Relaxed structures: Ta5WN3

Biaxial strain was applied to Ta5WN3 in the (100) plane. Positive strain is tensile. Indices refer to the conventional cell of the ordered crystal (Cm). On the hexagonal axes of the simpler crystal in which W and Ta aren't told apart, (100) is of the type {11-20}. The atoms and the rest of the lattice relaxed, so that the only stress is the imposed one.

Ta5WN3 (Cm), -1% biaxial strain in the (100) plane, relaxed in r2SCAN (VASP):
{"group": "Cm", "cell": {"a": 5.308, "b": 9.018, "c": 4.887, "beta": 90.24}, "sites": [["N", "2a", 0.4995, 0.5, 0.9951], ["N", "4b", 0.4995, 0.1648, 0.5031], ["Ta", "2a", 0.3341, 0, 0.2439], ["Ta", "4b", 0.1657, 0.1671, 0.7527], ["Ta", "4b", 0.3305, 0.3359, 0.2482], ["W", "2a", 0.1753, 0.5, 0.7529]]}

Ta5WN3 (Cm), -1% biaxial strain in the (100) plane, relaxed in PBE (Quantum ESPRESSO):
{"group": "Cm", "cell": {"a": 5.324, "b": 9.047, "c": 4.902, "beta": 90.23}, "sites": [["N", "2a", 0.4993, 0.5, 0.9954], ["N", "4b", 0.4997, 0.1648, 0.5031], ["Ta", "2a", 0.3339, 0, 0.244], ["Ta", "4b", 0.1657, 0.1669, 0.7523], ["Ta", "4b", 0.3307, 0.3357, 0.2485], ["W", "2a", 0.1748, 0.5, 0.7529]]}

Ta5WN3 (Cm), -2% biaxial strain in the (100) plane, relaxed in r2SCAN (VASP):
{"group": "Cm", "cell": {"a": 5.352, "b": 8.926, "c": 4.838, "beta": 90.13}, "sites": [["N", "2a", 0.4992, 0.5, 0.9956], ["N", "4b", 0.4993, 0.1642, 0.503], ["Ta", "2a", 0.3339, 0, 0.2426], ["Ta", "4b", 0.1658, 0.1672, 0.7524], ["Ta", "4b", 0.3304, 0.3357, 0.2488], ["W", "2a", 0.1759, 0.5, 0.7535]]}

Ta5WN3 (Cm), -2% biaxial strain in the (100) plane, relaxed in PBE (Quantum ESPRESSO):
{"group": "Cm", "cell": {"a": 5.368, "b": 8.955, "c": 4.852, "beta": 90.12}, "sites": [["N", "2a", 0.4991, 0.5, 0.9958], ["N", "4b", 0.4995, 0.1641, 0.503], ["Ta", "2a", 0.3336, 0, 0.2427], ["Ta", "4b", 0.1659, 0.167, 0.7519], ["Ta", "4b", 0.3305, 0.3356, 0.2491], ["W", "2a", 0.1754, 0.5, 0.7535]]}

Ta5WN3 (Cm), -3% biaxial strain in the (100) plane, relaxed in r2SCAN (VASP):
{"group": "Cm", "cell": {"a": 5.399, "b": 8.835, "c": 4.788, "beta": 90.01}, "sites": [["N", "2a", 0.499, 0.5, 0.9961], ["N", "4b", 0.4992, 0.1635, 0.5029], ["Ta", "2a", 0.3336, 0, 0.2413], ["Ta", "4b", 0.1661, 0.1672, 0.752], ["Ta", "4b", 0.3302, 0.3356, 0.2493], ["W", "2a", 0.1765, 0.5, 0.7542]]}

Ta5WN3 (Cm), -3% biaxial strain in the (100) plane, relaxed in PBE (Quantum ESPRESSO):
{"group": "Cm", "cell": {"a": 5.416, "b": 8.864, "c": 4.803, "beta": 90.02}, "sites": [["N", "2a", 0.4989, 0.5, 0.0037], ["N", "4b", 0.4994, 0.1635, 0.4971], ["Ta", "2a", 0.3333, 0, 0.7587], ["Ta", "4b", 0.1662, 0.1671, 0.2484], ["Ta", "4b", 0.3303, 0.3354, 0.7504], ["W", "2a", 0.176, 0.5, 0.2458]]}

Ta5WN3 (Cm), -3% biaxial strain in the (100) plane, other dimensions held, relaxed in r2SCAN (VASP):
{"group": "Cm", "cell": {"a": 5.264, "b": 8.835, "c": 4.788, "beta": 90.32}, "sites": [["N", "2a", 0.4993, 0.5, 0.9959], ["N", "4b", 0.4993, 0.1643, 0.5028], ["Ta", "2a", 0.3341, 0, 0.242], ["Ta", "4b", 0.1664, 0.1671, 0.7529], ["Ta", "4b", 0.3303, 0.3355, 0.2484], ["W", "2a", 0.1747, 0.5, 0.754]]}

Ta5WN3 (Cm), -3% biaxial strain in the (100) plane, other dimensions held, relaxed in PBE (Quantum ESPRESSO):
{"group": "Cm", "cell": {"a": 5.281, "b": 8.864, "c": 4.803, "beta": 90.33}, "sites": [["N", "2a", 0.4991, 0.5, 0.9961], ["N", "4b", 0.4995, 0.1644, 0.5028], ["Ta", "2a", 0.3338, 0, 0.2422], ["Ta", "4b", 0.1665, 0.167, 0.7525], ["Ta", "4b", 0.3304, 0.3354, 0.2486], ["W", "2a", 0.1743, 0.5, 0.7539]]}
